Relaxed structures: PtNi5Al2

Hydrostatic pressure was applied to PtNi5Al2. The atoms and the lattice relaxed at each pressure.

PtNi5Al2 (R-3m), unstable to distortion according to a learned potential, relaxed in SCAN (VASP):
{"group": "R-3m", "cell": {"a": 4.011, "c": 19.772}, "sites": [["Al", "6c", 0, 0, 0.2489], ["Ni", "3a", 0, 0, 0], ["Ni", "6c", 0, 0, 0.1183], ["Ni", "6c", 0, 0, 0.371], ["Pt", "3b", 0, 0, 0.5]]}

PtNi5Al2 (R-3m), unstable to distortion according to a learned potential, relaxed in PBEsol (SIESTA):
{"group": "R-3m", "cell": {"a": 4.04, "c": 19.947}, "sites": [["Al", "6c", 0, 0, 0.2495], ["Ni", "3a", 0, 0, 0], ["Ni", "6c", 0, 0, 0.118], ["Ni", "6c", 0, 0, 0.3713], ["Pt", "3b", 0, 0, 0.5]]}

PtNi5Al2 (R-3m), at 2 GPa, relaxed in PBE (VASP):
{"group": "R-3m", "cell": {"a": 4.066, "c": 20.096}, "sites": [["Al", "6c", 0, 0, 0.2493], ["Ni", "3a", 0, 0, 0], ["Ni", "6c", 0, 0, 0.118], ["Ni", "6c", 0, 0, 0.3711], ["Pt", "3b", 0, 0, 0.5]]}

PtNi5Al2 (R-3m), at 2 GPa, relaxed in PBEsol (SIESTA):
{"group": "R-3m", "cell": {"a": 4.026, "c": 19.889}, "sites": [["Al", "6c", 0, 0, 0.2495], ["Ni", "3a", 0, 0, 0], ["Ni", "6c", 0, 0, 0.1181], ["Ni", "6c", 0, 0, 0.3712], ["Pt", "3b", 0, 0, 0.5]]}

PtNi5Al2 (R-3m), at 4 GPa, relaxed in PBE (VASP):
{"group": "R-3m", "cell": {"a": 4.053, "c": 20.028}, "sites": [["Al", "6c", 0, 0, 0.2493], ["Ni", "3a", 0, 0, 0], ["Ni", "6c", 0, 0, 0.118], ["Ni", "6c", 0, 0, 0.371], ["Pt", "3b", 0, 0, 0.5]]}

PtNi5Al2 (R-3m), at 4 GPa, relaxed in PBEsol (SIESTA):
{"group": "R-3m", "cell": {"a": 4.013, "c": 19.831}, "sites": [["Al", "6c", 0, 0, 0.2494], ["Ni", "3a", 0, 0, 0], ["Ni", "6c", 0, 0, 0.1181], ["Ni", "6c", 0, 0, 0.371], ["Pt", "3b", 0, 0, 0.5]]}

PtNi5Al2 (R-3m), at 6 GPa, relaxed in PBE (VASP):
{"group": "R-3m", "cell": {"a": 4.04, "c": 19.963}, "sites": [["Al", "6c", 0, 0, 0.2493], ["Ni", "3a", 0, 0, 0], ["Ni", "6c", 0, 0, 0.118], ["Ni", "6c", 0, 0, 0.371], ["Pt", "3b", 0, 0, 0.5]]}

PtNi5Al2 (R-3m), at 6 GPa, relaxed in SCAN (VASP):
{"group": "R-3m", "cell": {"a": 3.977, "c": 19.603}, "sites": [["Al", "6c", 0, 0, 0.249], ["Ni", "3a", 0, 0, 0], ["Ni", "6c", 0, 0, 0.1185], ["Ni", "6c", 0, 0, 0.3711], ["Pt", "3b", 0, 0, 0.5]]}

PtNi5Al2 (R-3m), at 6 GPa, relaxed in PBEsol (SIESTA):
{"group": "R-3m", "cell": {"a": 4.001, "c": 19.778}, "sites": [["Al", "6c", 0, 0, 0.2494], ["Ni", "3a", 0, 0, 0], ["Ni", "6c", 0, 0, 0.1182], ["Ni", "6c", 0, 0, 0.371], ["Pt", "3b", 0, 0, 0.5]]}
